Relaxed structures: ZrTiCu2Si4

One point defect at a time was put into ZrTiCu2Si4: Si vacancy (next to 4 Si, 2 Ti and 2 Zr); Ti vacancy; Si-on-Cu antisite. The perfect cell has 32 atoms. Its lattice was held, and the atoms relaxed.

A neutral Si vacancy (next to 4 Si, 2 Ti and 2 Zr) in ZrTiCu2Si4 (P4mm), 32-atom cell, relaxed in r2SCAN:
{"group": "Imm2", "cell": {"a": 7.261, "b": 7.261, "c": 17.619}, "sites": [["Cu", "2a", 0, 0, 0.3914], ["Cu", "2a", 0, 0, 0.891], ["Cu", "2b", 0, 0.5, 0.3898], ["Cu", "2b", 0, 0.5, 0.891], ["Cu", "8e", 0.2499, 0.2516, 0.8907], ["Si", "2a", 0, 0, 0.1277], ["Si", "2b", 0, 0.5, 0.1272], ["Si", "2b", 0, 0.5, 0.6284], ["Si", "4c", 0.2467, 0, 0.483], ["Si", "4c", 0.2488, 0, 0.9797], ["Si", "4d", 0, 0.2471, 0.8029], ["Si", "4d", 0, 0.2478, 0.3031], ["Si", "8e", 0.2482, 0.2499, 0.1268], ["Ti", "4d", 0, 0.2516, 0.0155], ["Ti", "4d", 0, 0.2566, 0.5158], ["Zr", "4c", 0.2431, 0.5, 0.2509], ["Zr", "4c", 0.2482, 0.5, 0.7503]]}

A neutral Si vacancy (next to 4 Si, 2 Ti and 2 Zr) in ZrTiCu2Si4 (P4mm), 32-atom cell, relaxed in PBEsol:
{"group": "Imm2", "cell": {"a": 7.236, "b": 7.236, "c": 17.396}, "sites": [["Cu", "2a", 0, 0, 0.391], ["Cu", "2a", 0, 0, 0.8907], ["Cu", "2b", 0, 0.5, 0.3895], ["Cu", "2b", 0, 0.5, 0.8907], ["Cu", "8e", 0.25, 0.2485, 0.3904], ["Si", "2a", 0, 0, 0.1282], ["Si", "2b", 0, 0.5, 0.1278], ["Si", "2b", 0, 0.5, 0.6289], ["Si", "4c", 0.247, 0, 0.4843], ["Si", "4c", 0.2488, 0, 0.9813], ["Si", "4d", 0, 0.2475, 0.8008], ["Si", "4d", 0, 0.2481, 0.3007], ["Si", "8e", 0.25, 0.2485, 0.6274], ["Ti", "4d", 0, 0.2516, 0.0154], ["Ti", "4d", 0, 0.2557, 0.5159], ["Zr", "4c", 0.2447, 0.5, 0.2512], ["Zr", "4c", 0.2484, 0.5, 0.7509]]}

A neutral Ti vacancy in ZrTiCu2Si4 (P4mm), 32-atom cell, relaxed in r2SCAN:
{"group": "I4mm", "cell": {"a": 7.261, "c": 17.619}, "sites": [["Cu", "8d", 0, 0.2479, 0.3912], ["Cu", "8d", 0, 0.2538, 0.8927], ["Si", "2a", 0, 0, 0.3012], ["Si", "2a", 0, 0, 0.8086], ["Si", "4b", 0, 0.5, 0.3031], ["Si", "8c", 0.2436, 0.2436, 0.4831], ["Si", "8d", 0, 0.2481, 0.1276], ["Si", "8d", 0, 0.251, 0.6231], ["Ti", "2a", 0, 0, 0.0165], ["Ti", "4b", 0, 0.5, 0.0157], ["Zr", "8c", 0.248, 0.248, 0.7491]]}

A neutral Ti vacancy in ZrTiCu2Si4 (P4mm), 32-atom cell, relaxed in PBEsol:
{"group": "I4mm", "cell": {"a": 7.236, "c": 17.396}, "sites": [["Cu", "8d", 0, 0.2479, 0.3906], ["Cu", "8d", 0, 0.2539, 0.8925], ["Si", "2a", 0, 0, 0.2986], ["Si", "2a", 0, 0, 0.8069], ["Si", "4b", 0, 0.5, 0.3009], ["Si", "8c", 0.2428, 0.2428, 0.4845], ["Si", "8d", 0, 0.2482, 0.1281], ["Si", "8d", 0, 0.2508, 0.6236], ["Ti", "2a", 0, 0, 0.0164], ["Ti", "4b", 0, 0.5, 0.0158], ["Zr", "8c", 0.2476, 0.2476, 0.7496]]}

A neutral Si-on-Cu antisite in ZrTiCu2Si4 (P4mm), 32-atom cell, relaxed in r2SCAN:
32
Lattice="-7.2607 0 0 0 7.2607 0 -3.6304 -3.6304 -8.8094" pbc="T T T"
Si -7.256 -1.815 -6.661
Si -3.635 -1.815 -6.661
Si -9.076 0 -6.666
Si -5.446 0 -6.665
Si -7.256 1.815 -6.661
Si -3.635 1.815 -6.661
Si -9.076 3.63 -6.655
Si -5.446 3.63 -6.657
Ti -9.076 -1.786 -4.694
Ti -5.446 -1.843 -4.695
Ti -9.076 1.786 -4.694
Ti -5.446 1.843 -4.695
Si -7.219 0 -4.158
Si -3.672 0 -4.158
Si -7.274 3.63 -4.022
Si -3.618 3.63 -4.022
Cu -5.446 0 -2.507
Si -1.815 0 -2.46
Cu -7.299 1.775 -2.472
Cu -3.592 1.775 -2.472
Cu -5.446 3.63 -2.477
Cu -1.815 3.63 -2.454
Cu -7.299 5.485 -2.472
Cu -3.592 5.485 -2.472
Si -5.446 1.804 -0.963
Si -5.446 5.457 -0.963
Si -1.815 1.855 -0.829
Si -1.815 5.406 -0.829
Zr -3.62 0 -0.01
Zr -0.01 0 -0.01
Zr -7.23 3.63 -0.009
Zr -3.661 3.63 -0.009

A neutral Si-on-Cu antisite in ZrTiCu2Si4 (P4mm), 32-atom cell, relaxed in PBEsol:
32
Lattice="-7.236 0 0 0 7.236 0 -3.618 -3.618 -8.698" pbc="T T T"
Si -7.231 -1.809 -6.585
Si -3.623 -1.809 -6.585
Si -9.045 0 -6.59
Si -5.427 0 -6.593
Si -7.231 1.809 -6.585
Si -3.623 1.809 -6.585
Si -9.045 3.618 -6.578
Si -5.427 3.618 -6.582
Ti -9.045 -1.777 -4.633
Ti -5.427 -1.838 -4.636
Ti -9.045 1.777 -4.633
Ti -5.427 1.838 -4.636
Si -7.189 0 -4.133
Si -3.665 0 -4.133
Si -7.251 3.618 -3.992
Si -3.603 3.618 -3.992
Cu -5.427 0 -2.472
Si -1.809 0 -2.425
Cu -7.274 1.77 -2.436
Cu -3.58 1.77 -2.436
Cu -5.427 3.618 -2.441
Cu -1.809 3.618 -2.415
Cu -7.274 5.466 -2.436
Cu -3.58 5.466 -2.436
Si -5.427 1.796 -0.92
Si -5.427 5.44 -0.92
Si -1.809 1.852 -0.772
Si -1.809 5.384 -0.772
Zr -3.607 0 -0.018
Zr -0.011 0 -0.018
Zr -7.203 3.618 -0.016
Zr -3.651 3.618 -0.016
